Crystal record: NaSnGaF6 (P312)

The starting structure is a calculated one from the Alexandria database (agm005086432).

Method
The geometry is from r2SCAN (our DFT code, 500 eV cutoff) under symmetry constraints. Single-point runs followed with the hybrid HSE06 (our DFT code) and RPA@r2SCAN (VASP). Values from PBEsol (our DFT code) follow a separate relaxation.

Computing times, on virtual CPUs of a shared AMD EPYC server
Method | k-points | One run
r2SCAN (our DFT code) | 6×6×5 | 32 s on 1 CPU
PBEsol (our DFT code) | 6×6×5 | 22 s on 1 CPU
LAK (VASP) | 6×6×5 | not given
mBEEF (VASP) | 6×6×5 | not given
DD-RSH-CAM (VASP) | 3×3×3 | not given
HSE06 (our DFT code) | 3×3×3 | 50 s on 1 CPU
RPA@r2SCAN (VASP) | n/a | not given
HSE06+BSE (VASP) | 5×5×5 | not given
One run is the wall time to compute the 9-atom cell from scratch, at fixed geometry with those k-points, plus any analysis of its bands, orbitals and charges, which differs between methods. One run of DD-RSH-CAM (VASP) leaves out the run for its permittivity. Semilocal runs correct the energies, forces and stresses of HSE06 (our DFT code) for a coarse k-mesh, and a single run's time leaves them out. The time of a method with +BSE in its name includes its semilocal bands and screening, but not the run whose gap it borrows. The RPA's time for a cell covers about twenty starts of its program, on the primitive cell and several k-meshes, which count as one run.

The RPA's numerical error is about 5 meV per atom in a crystal with a clear gap and 15 in one without, or at times three times that, so it doesn't resolve smaller differences. The HSE06 k-mesh is coarse, which can put its gap about 0.05 eV off.

Structure
{"space_group": "P312 (No. 149)", "abc_angstrom": [5.488, 5.488, 4.946], "angles": [90, 90, 120], "sites": [["F", "6l", 0.0481, 0.3801, 0.2175], ["Na", "1a", 0, 0, 0], ["Ga", "1c", 0.3333, 0.6667, 0], ["Sn", "1f", 0.6667, 0.3333, 0.5]]}

Na has 6 F at 2.24 Å; Ga has 6 F at 1.90 Å; Sn has 6 F at 2.42 Å.

Properties
Band gap (eV): r2SCAN gives 4.12, HSE06 gives 4.98, PBEsol gives 3.60
Formation energy (eV/atom): r2SCAN gives −2.744, PBEsol gives −2.548, RPA@r2SCAN gives −2.668
Volume per atom (Å³): r2SCAN gives 14.34, PBEsol gives 14.41
Mean static permittivity: PBEsol gives 14.9
Bulk modulus (GPa): PBEsol gives 59
Harmonic-mean electron mass (m_e): r2SCAN gives 0.658, HSE06 gives 0.646, PBEsol gives 0.645

In r2SCAN the gap is indirect; the valence edge is mainly Sn s and F p. The hybrid DD-RSH-CAM in the program VASP disagrees on the band gap, giving 7.18 eV. Excitons were added by the Bethe-Salpeter equation (HSE06+BSE, in VASP), on r2SCAN bands moved rigidly to the gap of HSE06. In tests, such excitons' binding energies lay 10 to 90% above those of published calculations. The ions are held still. In a polar crystal their screening weakens the real binding, at times severalfold if it is well under 1 eV. The equation's k-mesh and limited bands can put its refractive index 5% off, or 10% near the absorption edge. HSE06's gap is often 1 to 3 eV too narrow in a wide-gap crystal, and about 1 eV in a thin film, which puts the excitons too low by as much, and an index up to 15% too high. In HSE06+BSE, the lowest direct exciton's binding energy is 1.00 eV, the lowest bright exciton's energy is 4.27 eV and the mean refractive index at 589 nm is 1.78. The binding energy counts from the smallest direct gap, and that exciton is bright.

Stability
At 0 K, r2SCAN finds it unstable, with imaginary vibration at the zone centre (down to 27i cm⁻¹), though PBEsol finds no imaginary vibration at the zone centre.